Tetragonal HfNbAs from first principles

HfNbAs was built from ScNbAs (P4/nmm) by replacing Sc by Hf.

The geometry is from r2SCAN (our DFT code, 500 eV cutoff) under symmetry constraints. Values from PBEsol (our DFT code) follow a separate relaxation.

Computing times, on virtual CPUs of a shared AMD EPYC server
Method | k-points | One run
r2SCAN (our DFT code) | 10×10×5 | 62 s on 1 CPU
PBEsol (our DFT code) | 10×10×5 | 36 s on 1 CPU
MS-PBEl (VASP) | 10×10×5 | not given
r2SCAN (our DFT code, second run) | 10×10×5 | 59 s on 1 CPU
HSE06 (our DFT code) | 8×8×4 | 2.2 min on 4 CPUs
PBEsol+DMFT (w2dynamics) | 12×12×6 | not given
One run is the wall time to compute the 6-atom cell from scratch, at fixed geometry with those k-points, plus any analysis of its bands, orbitals and charges, which differs between methods. DMFT's k-points and times are for primitive cells, which can have fewer atoms, and one run covers its bands and all the iterations of its loop.

The plasma energy is the unscreened one, from the bands' slopes on the Fermi surface, which was sampled on a fine grid of its own, and not on the k-mesh. It is not the plasmon's energy, which is shifted by transitions between bands. Among metals that have been measured, Drude fits to optical data mostly come within 10% of such values for simple and noble metals. They are up to about 40% lower for transition metals and their compounds, and lower still for strongly correlated ones. The mean over directions is a root mean square. Spin-orbit coupling can matter with Hf: in tests on metals with 5d elements, it lowered the plasma energy by 5% typically and 17% at most. The product ρλ of resistivity and mean free path follows from the Fermi surface alone, which was sampled on a fine grid of its own, and not on the k-mesh. It assumes one mean free path λ for all electrons, and gives neither ρ nor λ by itself. The smaller it is, the less resistivity a thin film's or wire's surfaces add. As a guide to real films it is rough: among metals that have been measured, fits to resistivity against thickness match it for some, and are larger for most, at times tenfold. The mean over directions is a harmonic one. Spin-orbit coupling can matter with Hf: in tests on W and Pt, it raised ρλ by 10 to 25%.

{"space_group": "P4/nmm (No. 129, origin choice 1)", "abc_angstrom": [3.829, 3.829, 7.36], "angles": [90, 90, 90], "sites": [["Hf", "2c", 0.5, 0, 0.3583], ["As", "2c", 0, 0.5, 0.2733], ["Nb", "2a", 0, 0, 0]]}

At 0 K, PBEsol finds it unstable against strain.

Property | Method and value
Formation energy (eV/atom) | r2SCAN gives −0.802, PBEsol gives −0.763
Volume per atom (Å³) | r2SCAN gives 17.98, PBEsol gives 17.58
Drude plasma energy (mean over directions), in eV | r2SCAN gives 4.32, PBEsol gives 4.35
Resistivity times mean free path, ρλ (mean over directions), in 10⁻¹⁶ Ω m² | r2SCAN gives 14.6, PBEsol gives 13.8

It has no band gap in r2SCAN, and the states at the Fermi level are mainly Hf d and Nb d. It has none in HSE06 either. Dynamical mean-field theory (PBEsol+DMFT in w2dynamics; U = 3 eV and J = 0.48 eV on Nb d; a static U of 2 eV on As p) describes the paramagnet at 600 K. Such results depend on U and J, and some true Mott insulators stay metals. The paramagnet is a Fermi liquid. It has a mass enhancement of 1.0 and no large unscreened d moment.